Relaxed structures from a DFT study of interstitial K in Si (Fd-3m)

They can include metastable forms and reference structures, such as a clean host or a free molecule. Learned potentials proposed many of the starting structures, and made any amorphous part.

A periodic cell (KSi54, charge +1), relaxed in r2SCAN with forces of up to 0.11 eV/Å left:
55
Lattice="8.1665 -8.1665 0 8.1665 0 8.1665 0 -8.1665 8.1665" pbc="T T T"
Si 7.479 -6.127 2.046
Si 4.763 -3.408 2.045
Si 1.968 -0.755 1.961
Si 8.847 -10.209 3.433
Si 6.121 -7.485 3.406
Si 3.405 -4.766 3.406
Si 7.478 -8.84 4.759
Si 4.764 -6.125 4.755
Si 10.117 -6.136 4.762
Si 2.049 -3.411 4.76
Si 7.479 -3.41 4.762
Si 4.754 -0.772 4.762
Si 8.868 -12.916 6.146
Si 6.139 -10.188 6.144
Si 11.551 -10.229 6.145
Si 3.407 -7.483 6.121
Si 8.825 -7.503 6.145
Si 6.12 -4.768 6.12
Si 7.488 -11.566 7.489
Si 10.202 -8.852 7.491
Si 4.764 -8.838 7.472
Si 2.051 -6.126 7.473
Si 7.476 -6.125 7.472
Si 4.763 -3.412 7.472
Si 10.142 -3.335 7.547
Si 7.555 -0.746 7.547
Si 12.929 -6.126 7.574
Si 8.847 -15.626 8.848
Si 11.556 -12.919 8.827
Si 3.429 -10.208 8.845
Si 14.266 -10.208 8.843
Si 6.136 -7.499 8.827
Si 8.848 -4.792 8.845
Si 6.137 -12.918 8.871
Si 8.845 -10.211 8.863
Si 11.555 -7.501 8.871
Si 4.764 -6.125 10.112
Si 7.562 -3.327 10.125
Si 10.21 -11.573 10.212
Si 7.483 -8.845 10.21
Si 12.932 -8.843 10.21
Si 10.214 -6.124 10.212
Si 11.45 -15.773 11.449
Si 14.414 -12.81 11.446
Si 8.825 -12.922 11.565
Si 6.134 -10.23 11.564
Si 11.559 -10.187 11.564
Si 8.867 -7.497 11.564
K 12.93 -14.292 12.928
Si 12.94 -11.48 12.926
Si 10.215 -8.84 12.927
Si 7.577 -6.115 12.927
Si 8.847 -10.208 14.27
Si 14.402 -15.761 14.402
Si 11.459 -12.82 14.401

A periodic cell (KSi54, charge -1), relaxed in r2SCAN with forces of up to 0.20 eV/Å left:
55
Lattice="8.1665 -8.1665 0 8.1665 0 8.1665 0 -8.1665 8.1665" pbc="T T T"
Si 7.483 -6.125 2.034
Si 4.766 -3.401 2.038
Si 2.043 -0.688 2.034
Si 8.851 -10.211 3.412
Si 6.123 -7.481 3.413
Si 3.399 -4.769 3.408
Si 10.29 -6.046 4.667
Si 7.535 -8.801 4.753
Si 4.761 -6.127 4.759
Si 2.04 -3.404 4.76
Si 7.477 -3.4 4.764
Si 4.767 -0.69 4.763
Si 8.848 -12.928 6.133
Si 11.566 -10.215 6.135
Si 3.406 -7.484 6.134
Si 8.931 -7.399 6.053
Si 6.117 -4.768 6.134
Si 6.23 -10.103 6.222
Si 10.221 -8.799 7.428
Si 1.939 -6.229 7.393
Si 7.534 -6.112 7.428
Si 7.485 -11.575 7.48
Si 4.759 -8.85 7.479
Si 12.935 -6.121 7.478
Si 4.71 -3.454 7.488
Si 10.214 -3.399 7.479
Si 7.4 -0.771 7.562
Si 11.433 -13.083 8.675
Si 8.765 -10.101 8.746
Si 6.232 -7.571 8.744
Si 11.566 -7.478 8.85
Si 8.855 -4.768 8.849
Si 8.799 -15.701 8.859
Si 6.126 -12.932 8.854
Si 14.206 -10.292 8.949
Si 3.405 -10.209 8.853
Si 9.987 -11.404 10.085
Si 4.917 -6.354 10.068
Si 7.489 -8.847 10.21
Si 10.206 -6.127 10.2
Si 12.883 -8.839 10.251
Si 7.494 -3.452 10.251
K 12.223 -12.277 10.918
Si 11.617 -15.663 11.527
Si 8.838 -12.882 11.528
Si 6.126 -10.208 11.579
Si 8.842 -7.489 11.568
Si 14.511 -13.091 11.692
Si 11.421 -9.981 11.709
Si 10.102 -8.765 13.032
Si 7.566 -6.232 13.03
Si 13.07 -11.415 13.108
Si 11.623 -12.881 14.294
Si 14.28 -15.702 14.351
Si 8.799 -10.221 14.351

A periodic cell (KSi54, charge +1), relaxed in r2SCAN with forces of up to 0.11 eV/Å left:
55
Lattice="8.1665 -8.1665 0 8.1665 0 8.1665 0 -8.1665 8.1665" pbc="T T T"
Si 4.805 -3.361 1.979
Si 2.122 -0.685 2.002
Si 7.516 -6.18 2.087
Si 7.099 -8.446 2.652
Si 3.369 -4.738 3.197
Si 8.941 -10.307 3.269
K 5.643 -7.117 4.536
Si 7.442 -3.382 4.749
Si 7.726 -9.084 4.849
Si 10.213 -6.124 4.762
Si 4.759 -0.659 4.764
Si 2.131 -3.496 4.89
Si 3.883 -5.264 5.354
Si 6.101 -10.206 6.134
Si 8.851 -7.471 6.129
Si 8.755 -12.915 6.166
Si 11.553 -10.127 6.16
Si 3.192 -7.379 6.212
Si 6.013 -4.593 6.182
Si 4.73 -8.744 7.417
Si 7.381 -6.11 7.406
Si 7.432 -11.558 7.536
Si 10.199 -8.8 7.532
Si 12.93 -6.128 7.487
Si 10.2 -3.398 7.455
Si 7.487 -0.687 7.472
Si 1.894 -6.066 7.59
Si 4.701 -3.287 7.563
Si 3.438 -10.19 8.77
Si 6.088 -7.454 8.834
Si 8.822 -4.81 8.76
Si 8.847 -15.694 8.882
Si 6.135 -13.004 8.89
Si 11.518 -12.885 8.882
Si 8.828 -10.19 8.862
Si 14.324 -10.236 8.852
Si 11.638 -7.502 8.885
Si 10.161 -6.172 10.141
Si 13 -8.899 10.219
Si 7.456 -8.821 10.185
Si 4.736 -6.097 10.191
Si 7.494 -3.482 10.159
Si 10.177 -11.534 10.251
Si 11.577 -15.642 11.569
Si 8.823 -12.94 11.602
Si 14.281 -12.934 11.564
Si 6.106 -10.178 11.561
Si 11.585 -10.18 11.599
Si 8.812 -7.47 11.561
Si 12.931 -11.571 12.927
Si 10.185 -8.804 12.917
Si 7.46 -6.119 12.928
Si 14.289 -15.652 14.304
Si 11.572 -12.931 14.294
Si 8.833 -10.197 14.273

A periodic cell (KSi54, charge +1), relaxed in r2SCAN with forces of up to 0.11 eV/Å left:
55
Lattice="8.1665 -8.1665 0 8.1665 0 8.1665 0 -8.1665 8.1665" pbc="T T T"
Si 7.513 -6.09 2.047
Si 2.012 -0.667 2.042
Si 4.775 -3.356 2.061
Si 8.853 -10.39 3.222
Si 6.186 -7.45 3.431
Si 3.441 -4.716 3.447
Si 6.701 -9.682 3.889
Si 4.781 -6.126 4.78
Si 10.228 -6.052 4.801
Si 2.042 -3.37 4.786
Si 7.479 -3.371 4.786
Si 4.768 -0.638 4.794
K 8.542 -8.711 5.619
Si 8.834 -12.908 6.123
Si 5.991 -10.312 6.079
Si 3.385 -7.465 6.121
Si 6.118 -4.739 6.137
Si 11.566 -10.132 6.173
Si 9.612 -6.64 6.999
Si 4.745 -8.85 7.437
Si 7.492 -11.512 7.456
Si 2.028 -6.103 7.476
Si 7.412 -6.128 7.514
Si 12.97 -6.05 7.513
Si 4.736 -3.39 7.491
Si 10.196 -3.358 7.495
Si 7.477 -0.65 7.493
Si 10.431 -8.749 7.745
Si 14.257 -10.171 8.836
Si 8.854 -4.791 8.819
Si 8.842 -15.627 8.85
Si 6.16 -12.855 8.878
Si 11.541 -12.918 8.852
Si 3.407 -10.185 8.862
Si 8.852 -10.139 8.858
Si 6.087 -7.518 8.862
Si 11.701 -7.336 9.021
Si 7.382 -3.469 10.114
Si 10.191 -11.549 10.203
Si 7.481 -8.817 10.232
Si 4.697 -6.154 10.198
Si 12.987 -8.814 10.27
Si 10.209 -6.055 10.264
Si 11.523 -15.654 11.625
Si 14.24 -12.97 11.553
Si 8.844 -12.897 11.612
Si 6.122 -10.171 11.605
Si 11.547 -10.181 11.563
Si 8.842 -7.451 11.585
Si 12.849 -11.625 12.878
Si 10.196 -8.826 12.927
Si 7.469 -6.099 12.927
Si 14.29 -15.607 14.322
Si 11.568 -12.893 14.337
Si 8.838 -10.173 14.307

A periodic cell (KSi128, charge +1), relaxed in r2SCAN:
129
Lattice="10.8887 -10.8887 0 10.8887 0 10.8887 0 -10.8887 10.8887" pbc="T T T"
Si 4.762 -3.404 2.041
Si 2.04 -0.682 2.042
Si 10.213 -8.851 2.059
Si 7.482 -6.12 2.059
Si 11.571 -12.934 3.401
Si 8.847 -10.209 3.413
Si 6.124 -7.485 3.413
Si 3.399 -4.761 3.401
Si 4.677 -0.767 4.678
Si 10.212 -11.573 4.761
Si 12.913 -8.851 4.758
Si 7.485 -8.848 4.769
Si 4.76 -6.121 4.761
Si 10.206 -6.127 4.766
Si 2.042 -3.403 4.765
Si 7.482 -3.419 4.758
Si 11.589 -15.632 6.138
Si 14.27 -12.951 6.139
Si 8.848 -12.922 6.124
Si 6.124 -10.209 6.126
Si 11.56 -10.209 6.125
Si 3.411 -7.485 6.125
Si 8.847 -7.486 6.126
Si 6.124 -4.773 6.125
Si 10.212 -14.276 7.484
Si 7.487 -11.566 7.487
Si 12.914 -11.574 7.485
Si 4.768 -8.847 7.487
Si 10.204 -8.848 7.487
Si 15.541 -8.845 7.485
Si 2.057 -6.12 7.484
Si 7.485 -6.13 7.487
Si 12.914 -6.12 7.49
Si 4.758 -3.419 7.484
Si 10.213 -3.419 7.49
Si 7.487 -0.791 7.485
Si 6.125 -12.921 8.848
Si 3.412 -10.208 8.848
Si 8.847 -10.209 8.849
Si 6.124 -7.486 8.849
Si 11.559 -7.486 8.848
Si 8.847 -4.773 8.848
Si 11.605 -18.359 8.863
Si 14.29 -15.652 8.852
Si 8.863 -15.617 8.864
Si 16.998 -12.967 8.863
Si 11.569 -12.932 8.853
Si 14.255 -10.224 8.864
Si 10.207 -17.015 10.209
Si 7.483 -14.276 10.213
Si 12.93 -14.292 10.213
Si 4.76 -11.572 10.212
Si 10.208 -11.569 10.208
Si 15.654 -11.569 10.208
Si 2.057 -8.85 10.213
Si 7.486 -8.847 10.206
Si 12.914 -8.845 10.213
Si 4.764 -6.125 10.208
Si 10.211 -6.122 10.213
Si 7.488 -3.419 10.213
Si 12.93 -3.403 10.212
Si 18.375 -8.847 10.319
Si 15.564 -6.038 10.296
Si 10.295 -0.768 10.296
Si 11.589 -21.085 11.59
Si 8.863 -18.358 11.608
Si 14.29 -18.37 11.57
Si 11.567 -15.654 11.571
Si 17.008 -15.652 11.57
Si 6.136 -15.632 11.59
Si 19.722 -12.95 11.59
Si 3.401 -12.932 11.572
Si 8.852 -12.931 11.57
Si 14.292 -12.929 11.57
Si 6.124 -10.209 11.561
Si 11.569 -10.213 11.57
Si 16.997 -10.224 11.607
Si 8.847 -7.486 11.562
Si 14.271 -7.5 11.59
Si 11.57 -4.763 11.572
Si 12.931 -17.012 12.932
Si 10.21 -14.291 12.933
Si 15.65 -14.293 12.932
Si 7.483 -11.575 12.915
Si 12.929 -11.572 12.932
Si 18.376 -11.574 12.948
Si 4.758 -8.85 12.915
Si 10.213 -8.844 12.915
Si 15.648 -8.845 12.948
Si 7.488 -6.12 12.915
Si 12.931 -6.126 12.929
Si 10.207 -3.402 12.93
Si 14.27 -21.086 14.27
Si 11.568 -18.37 14.292
Si 16.996 -18.359 14.255
Si 8.851 -15.653 14.292
Si 14.291 -15.653 14.295
Si 19.724 -15.632 14.271
Si 6.135 -12.951 14.27
Si 11.567 -12.929 14.295
Si 17.008 -12.93 14.292
Si 8.863 -10.225 14.254
Si 14.291 -10.213 14.292
Si 11.59 -7.496 14.271
Si 7.485 -8.848 15.542
Si 18.378 -14.275 15.648
Si 12.946 -8.844 15.648
Si 10.293 -6.039 15.568
Si 15.654 -17.015 15.655
Si 12.93 -14.291 15.653
Si 10.206 -11.567 15.656
Si 15.654 -11.568 15.655
Si 16.887 -21.222 16.891
Si 19.859 -18.25 16.891
Si 14.252 -18.358 16.996
Si 11.568 -15.653 17.009
Si 16.996 -15.614 16.997
Si 8.863 -12.97 16.996
Si 14.291 -12.93 17.01
Si 11.608 -10.225 16.998
K 18.373 -19.736 18.375
Si 18.372 -16.903 18.376
Si 15.647 -14.275 18.379
Si 12.946 -11.575 18.379
Si 10.317 -8.85 18.375
Si 14.27 -15.631 19.725
Si 11.591 -12.952 19.725
Si 19.86 -21.223 19.864
Si 16.887 -18.25 19.863

A periodic cell (KSi54, charge +1), relaxed in HSE06:
55
Lattice="8.1665 -8.1665 0 8.1665 0 8.1665 0 -8.1665 8.1665" pbc="T T T"
Si 7.479 -6.127 2.046
Si 4.763 -3.408 2.045
Si 1.968 -0.755 1.961
Si 8.847 -10.209 3.433
Si 6.121 -7.485 3.406
Si 3.405 -4.766 3.406
Si 7.478 -8.84 4.759
Si 4.764 -6.125 4.755
Si 10.117 -6.136 4.762
Si 2.049 -3.411 4.76
Si 7.479 -3.41 4.762
Si 4.754 -0.772 4.762
Si 8.868 -12.916 6.146
Si 6.139 -10.188 6.144
Si 11.551 -10.229 6.145
Si 3.407 -7.483 6.121
Si 8.825 -7.503 6.145
Si 6.12 -4.768 6.12
Si 7.488 -11.566 7.489
Si 10.202 -8.852 7.491
Si 4.764 -8.838 7.472
Si 2.051 -6.126 7.473
Si 7.476 -6.125 7.472
Si 4.763 -3.412 7.472
Si 10.142 -3.335 7.547
Si 7.555 -0.746 7.547
Si 12.929 -6.126 7.574
Si 8.847 -15.626 8.848
Si 11.556 -12.919 8.827
Si 3.429 -10.208 8.845
Si 14.266 -10.208 8.843
Si 6.136 -7.499 8.827
Si 8.848 -4.792 8.845
Si 6.137 -12.918 8.871
Si 8.845 -10.211 8.863
Si 11.555 -7.501 8.871
Si 4.764 -6.125 10.112
Si 7.562 -3.327 10.125
Si 10.21 -11.573 10.212
Si 7.483 -8.845 10.21
Si 12.932 -8.843 10.21
Si 10.214 -6.124 10.212
Si 11.45 -15.773 11.449
Si 14.414 -12.81 11.446
Si 8.825 -12.922 11.565
Si 6.134 -10.23 11.564
Si 11.559 -10.187 11.564
Si 8.867 -7.497 11.564
K 12.93 -14.292 12.928
Si 12.94 -11.48 12.926
Si 10.215 -8.84 12.927
Si 7.577 -6.115 12.927
Si 8.847 -10.208 14.27
Si 14.402 -15.761 14.402
Si 11.459 -12.82 14.401

A periodic cell (KSi54, net moment 1 μB), relaxed in HSE06:
55
Lattice="8.1665 -8.1665 0 8.1665 0 8.1665 0 -8.1665 8.1665" pbc="T T T"
Si 7.478 -6.123 2.044
Si 4.766 -3.411 2.043
Si 1.969 -0.754 1.955
Si 8.847 -10.209 3.432
Si 6.121 -7.485 3.409
Si 3.405 -4.766 3.41
Si 7.479 -8.84 4.755
Si 4.764 -6.125 4.756
Si 10.116 -6.133 4.757
Si 2.048 -3.411 4.757
Si 7.482 -3.406 4.759
Si 4.755 -0.773 4.756
Si 8.866 -12.916 6.147
Si 6.139 -10.188 6.145
Si 11.552 -10.228 6.145
Si 3.404 -7.485 6.124
Si 8.827 -7.503 6.145
Si 6.122 -4.765 6.125
Si 7.486 -11.568 7.485
Si 10.203 -8.851 7.485
Si 4.764 -8.839 7.47
Si 2.05 -6.126 7.471
Si 7.478 -6.124 7.47
Si 4.764 -3.411 7.47
Si 10.145 -3.339 7.548
Si 7.551 -0.743 7.548
Si 12.929 -6.126 7.565
Si 11.557 -12.919 8.83
Si 14.265 -10.206 8.849
Si 6.135 -7.498 8.829
Si 8.845 -15.626 8.852
Si 6.134 -12.92 8.874
Si 3.43 -10.21 8.851
Si 8.846 -10.21 8.863
Si 11.556 -7.5 8.873
Si 8.85 -4.792 8.851
Si 4.764 -6.124 10.111
Si 7.561 -3.328 10.119
Si 10.21 -11.574 10.206
Si 7.482 -8.845 10.204
Si 12.928 -8.841 10.208
Si 10.215 -6.127 10.21
Si 11.447 -15.776 11.456
Si 14.417 -12.806 11.455
Si 8.825 -12.92 11.568
Si 6.135 -10.229 11.566
Si 11.558 -10.189 11.566
Si 8.866 -7.499 11.566
K 12.93 -14.293 12.925
Si 12.939 -11.48 12.922
Si 10.212 -8.844 12.924
Si 7.578 -6.117 12.923
Si 8.847 -10.208 14.279
Si 14.402 -15.765 14.405
Si 11.458 -12.819 14.405

A periodic cell (KSi54, charge -1), relaxed in HSE06:
55
Lattice="8.1665 -8.1665 0 8.1665 0 8.1665 0 -8.1665 8.1665" pbc="T T T"
Si 7.48 -6.127 2.011
Si 4.774 -3.392 2.028
Si 2.041 -0.69 2.012
Si 8.863 -10.203 3.404
Si 6.131 -7.47 3.402
Si 3.412 -4.756 3.396
Si 7.498 -8.836 4.731
Si 4.775 -6.112 4.741
Si 2.055 -3.392 4.742
Si 10.098 -6.235 4.849
Si 7.476 -3.376 4.756
Si 4.79 -0.691 4.755
Si 8.867 -12.928 6.112
Si 11.585 -10.207 6.118
Si 3.408 -7.465 6.113
Si 6.127 -4.749 6.116
Si 6.205 -10.129 6.203
Si 8.792 -7.54 6.198
Si 2.043 -6.126 7.445
Si 7.503 -11.582 7.465
Si 4.752 -8.832 7.465
Si 10.244 -8.84 7.465
Si 7.495 -6.091 7.464
Si 12.953 -6.124 7.488
Si 4.785 -3.38 7.451
Si 10.21 -3.38 7.491
Si 7.498 -0.669 7.461
Si 8.858 -15.642 8.842
Si 11.58 -12.925 8.764
Si 14.304 -10.195 8.844
Si 8.801 -10.139 8.775
Si 6.195 -7.534 8.773
Si 11.58 -7.47 8.85
Si 8.862 -4.755 8.85
Si 6.132 -12.919 8.851
Si 3.416 -10.203 8.852
Si 10.11 -11.44 10.084
Si 4.89 -6.227 10.074
Si 7.499 -8.837 10.197
Si 12.956 -8.818 10.178
Si 10.219 -6.115 10.188
Si 7.515 -3.376 10.178
Si 11.577 -15.734 11.568
Si 8.765 -12.922 11.569
K 11.582 -12.921 11.571
Si 14.398 -12.921 11.565
Si 6.136 -10.199 11.563
Si 11.583 -10.1 11.573
Si 8.86 -7.474 11.561
Si 10.206 -8.816 12.921
Si 7.518 -6.13 12.916
Si 13.067 -11.428 13.018
Si 14.299 -15.637 14.287
Si 8.862 -10.201 14.29
Si 11.582 -12.918 14.379

A periodic cell (KSi54, charge +1), relaxed in DD-RSH-CAM:
55
Lattice="8.1665 -8.1665 0 8.1665 0 8.1665 0 -8.1665 8.1665" pbc="T T T"
Si 7.479 -6.127 2.046
Si 4.763 -3.408 2.045
Si 1.968 -0.755 1.961
Si 8.847 -10.209 3.433
Si 6.121 -7.485 3.406
Si 3.405 -4.766 3.406
Si 7.478 -8.84 4.759
Si 4.764 -6.125 4.755
Si 10.117 -6.136 4.762
Si 2.049 -3.411 4.76
Si 7.479 -3.41 4.762
Si 4.754 -0.772 4.762
Si 8.868 -12.916 6.146
Si 6.139 -10.188 6.144
Si 11.551 -10.229 6.145
Si 3.407 -7.483 6.121
Si 8.825 -7.503 6.145
Si 6.12 -4.768 6.12
Si 7.488 -11.566 7.489
Si 10.202 -8.852 7.491
Si 4.764 -8.838 7.472
Si 2.051 -6.126 7.473
Si 7.476 -6.125 7.472
Si 4.763 -3.412 7.472
Si 10.142 -3.335 7.547
Si 7.555 -0.746 7.547
Si 12.929 -6.126 7.574
Si 8.847 -15.626 8.848
Si 11.556 -12.919 8.827
Si 3.429 -10.208 8.845
Si 14.266 -10.208 8.843
Si 6.136 -7.499 8.827
Si 8.848 -4.792 8.845
Si 6.137 -12.918 8.871
Si 8.845 -10.211 8.863
Si 11.555 -7.501 8.871
Si 4.764 -6.125 10.112
Si 7.562 -3.327 10.125
Si 10.21 -11.573 10.212
Si 7.483 -8.845 10.21
Si 12.932 -8.843 10.21
Si 10.214 -6.124 10.212
Si 11.45 -15.773 11.449
Si 14.414 -12.81 11.446
Si 8.825 -12.922 11.565
Si 6.134 -10.23 11.564
Si 11.559 -10.187 11.564
Si 8.867 -7.497 11.564
K 12.93 -14.292 12.928
Si 12.94 -11.48 12.926
Si 10.215 -8.84 12.927
Si 7.577 -6.115 12.927
Si 8.847 -10.208 14.27
Si 14.402 -15.761 14.402
Si 11.459 -12.82 14.401

A periodic cell (KSi54, net moment 1 μB), relaxed in DD-RSH-CAM:
55
Lattice="8.1665 -8.1665 0 8.1665 0 8.1665 0 -8.1665 8.1665" pbc="T T T"
Si 7.478 -6.123 2.044
Si 4.766 -3.411 2.043
Si 1.969 -0.754 1.955
Si 8.847 -10.209 3.432
Si 6.121 -7.485 3.409
Si 3.405 -4.766 3.41
Si 7.479 -8.84 4.755
Si 4.764 -6.125 4.756
Si 10.116 -6.133 4.757
Si 2.048 -3.411 4.757
Si 7.482 -3.406 4.759
Si 4.755 -0.773 4.756
Si 8.866 -12.916 6.147
Si 6.139 -10.188 6.145
Si 11.552 -10.228 6.145
Si 3.404 -7.485 6.124
Si 8.827 -7.503 6.145
Si 6.122 -4.765 6.125
Si 7.486 -11.568 7.485
Si 10.203 -8.851 7.485
Si 4.764 -8.839 7.47
Si 2.05 -6.126 7.471
Si 7.478 -6.124 7.47
Si 4.764 -3.411 7.47
Si 10.145 -3.339 7.548
Si 7.551 -0.743 7.548
Si 12.929 -6.126 7.565
Si 11.557 -12.919 8.83
Si 14.265 -10.206 8.849
Si 6.135 -7.498 8.829
Si 8.845 -15.626 8.852
Si 6.134 -12.92 8.874
Si 3.43 -10.21 8.851
Si 8.846 -10.21 8.863
Si 11.556 -7.5 8.873
Si 8.85 -4.792 8.851
Si 4.764 -6.124 10.111
Si 7.561 -3.328 10.119
Si 10.21 -11.574 10.206
Si 7.482 -8.845 10.204
Si 12.928 -8.841 10.208
Si 10.215 -6.127 10.21
Si 11.447 -15.776 11.456
Si 14.417 -12.806 11.455
Si 8.825 -12.92 11.568
Si 6.135 -10.229 11.566
Si 11.558 -10.189 11.566
Si 8.866 -7.499 11.566
K 12.93 -14.293 12.925
Si 12.939 -11.48 12.922
Si 10.212 -8.844 12.924
Si 7.578 -6.117 12.923
Si 8.847 -10.208 14.279
Si 14.402 -15.765 14.405
Si 11.458 -12.819 14.405

A periodic cell (KSi54, charge -1), relaxed in DD-RSH-CAM:
55
Lattice="8.1665 -8.1665 0 8.1665 0 8.1665 0 -8.1665 8.1665" pbc="T T T"
Si 7.483 -6.127 2.008
Si 4.777 -3.39 2.024
Si 2.04 -0.686 2.009
Si 8.869 -10.202 3.406
Si 6.133 -7.463 3.404
Si 3.414 -4.754 3.396
Si 7.495 -8.84 4.726
Si 4.769 -6.113 4.743
Si 2.053 -3.398 4.745
Si 7.482 -3.376 4.752
Si 4.789 -0.684 4.752
Si 10.08 -6.251 4.874
Si 8.864 -12.932 6.114
Si 11.583 -10.204 6.111
Si 3.404 -7.469 6.115
Si 6.13 -4.751 6.11
Si 6.206 -10.127 6.205
Si 8.778 -7.553 6.211
Si 2.046 -6.123 7.447
Si 4.785 -3.38 7.441
Si 7.503 -11.581 7.464
Si 4.752 -8.832 7.464
Si 10.246 -8.844 7.469
Si 7.491 -6.089 7.468
Si 12.956 -6.125 7.485
Si 10.209 -3.376 7.487
Si 7.494 -0.673 7.464
Si 8.857 -15.642 8.837
Si 6.134 -12.921 8.849
Si 11.582 -12.922 8.765
Si 14.299 -10.2 8.846
Si 8.799 -10.141 8.776
Si 6.193 -7.537 8.775
Si 11.578 -7.464 8.849
Si 8.869 -4.756 8.849
Si 3.415 -10.201 8.852
Si 10.111 -11.443 10.08
Si 4.888 -6.226 10.074
Si 7.498 -8.839 10.198
Si 12.96 -8.808 10.174
Si 10.218 -6.116 10.194
Si 7.524 -3.373 10.174
Si 11.57 -15.725 11.57
Si 8.773 -12.928 11.57
K 11.581 -12.921 11.58
Si 14.398 -12.911 11.562
Si 6.135 -10.198 11.567
Si 11.592 -10.101 11.568
Si 8.857 -7.477 11.564
Si 10.211 -8.821 12.913
Si 7.514 -6.124 12.909
Si 13.073 -11.424 13.018
Si 14.305 -15.637 14.286
Si 8.861 -10.194 14.289
Si 11.583 -12.917 14.38
